Crystal record: Gd2LaRu8C6 (Fmmm)

The starting structure is that of La3Ru8B6 (Fmmm), with the La on one of its sites replaced by Gd, and B replaced by C.

VASP relaxed the atoms and the lattice in PBE+U, with PBE PAW potentials (C, Ru_pv, La, Gd), a 520 eV cutoff, Gaussian smearing of 0.1 eV, U = 6 eV on Gd f and 6×6×6 k-points along the computed cell's own vectors. The spins are collinear and spin–orbit coupling is left out, so no moment has an orbital part. An atom's moment is the part within a sphere round it, so the atoms' moments needn't add up to the cell's. In a test, a search of spin orders like the one below ended with antiparallel spins for three in four known antiferromagnets, and with parallel ones for seven in eight ferromagnets.

Computing times, on virtual CPUs of a shared server
Method | k-points | Work | Runs | Total CPU time
PBE+U (VASP) | 6×6×6 | 1 cell of 17 atoms, relaxed | 4 | 8 h
A total includes any relaxation, mostly from another method's geometry, and further runs for band edges, spin states, other properties or references, whose cells and meshes can differ.

The PBE+U formation energy is against the pure elements, each relaxed by the same method, and has no fitted corrections. In a test on known compounds, such values lay typically 0.05 eV per atom from measured enthalpies, and over 0.18 in one case of ten. It doesn't show whether the crystal is stable against other compounds.

Property | Method and value
Net spin moment of the 17-atom cell | PBE+U gives 14.27 μB
Formation energy | PBE+U gives −0.036 eV/atom
Volume | PBE+U gives 13.20 Å³ per atom

In PBE+U the state given has parallel spins, and no gap or one of under 0.1 eV. Its spins started with sizes of 7 μB on Gd. The crystal was first relaxed from a start with parallel spins, and one other pattern of signs was then tried at that geometry. The first state is the one given. The other had antiparallel spins that cancel, and lay 8 meV per atom of Gd above it. So small a difference leaves the true order open. The relaxation kept the symmetry of the atoms and their starting spins. Any distortions of under 0.02 Å were then averaged out.

The crystal is orthorhombic (Fmmm). Its 17-atom cell in POSCAR format:
Gd2LaRu8C6
1.0
5.4793 0 0
-2.7397 -4.9031 0
-2.7397 0 -8.3503
C Ru La Gd
6 8 1 2
Direct
0.3297 0.6595 0
0.6703 0.3405 0
0.8341 0.3222 0.3459
0.5118 0.6778 0.3459
0.1659 0.6778 0.6541
0.4882 0.3222 0.6541
0.0854 0.5 0.1708
0.5943 0 0.1886
0.4057 0 0.8114
0.75 0.5 0.5
0.25 0.5 0.5
0.9146 0.5 0.8292
0.4146 0.5 0.8292
0.5854 0.5 0.1708
0 0 0
0.1861 0 0.3722
0.8139 0 0.6278

Spin moments in μB, in the same order of atoms:
PBE+U: 0.00 0.00 −0.01 −0.01 −0.01 −0.01 −0.03 −0.03 −0.03 −0.02 −0.02 −0.03 −0.03 −0.03 0.02 6.93 6.93